Relaxed structures: Co2Sb2PS

Superlattices of Co2Sb2PS and Fe2Sb2PS were built with (001) interfaces. Each has n planes of Co and then n of Fe, and n was varied. Indices refer to the conventional cell of the ordered crystal (Pm). Each stands free: its atoms and lattice relaxed, so the two kinds of layer share one in-plane lattice. The two pure crystals are given unstrained, in the same structure.

FeCoSb2PS (Pm), 2 + 2 superlattice, spin-polarized, unstable to distortion according to a learned potential, relaxed in PBEsol (VASP):
{"group": "Pm", "cell": {"a": 5.033, "b": 3.269, "c": 11.805, "beta": 90.47}, "sites": [["Co", "1a", 0.7114, 0, 0.0002], ["Co", "1b", 0.2994, 0.5, 0.7528], ["Fe", "1a", 0.707, 0, 0.5028], ["Fe", "1b", 0.2963, 0.5, 0.2512], ["P", "1a", 0.5442, 0, 0.6773], ["P", "1a", 0.5482, 0, 0.1752], ["S", "1b", 0.4509, 0.5, 0.4282], ["S", "1b", 0.4539, 0.5, 0.9303], ["Sb", "1a", 0.9364, 0, 0.3154], ["Sb", "1a", 0.941, 0, 0.8149], ["Sb", "1b", 0.0527, 0.5, 0.0675], ["Sb", "1b", 0.0587, 0.5, 0.5688]]}
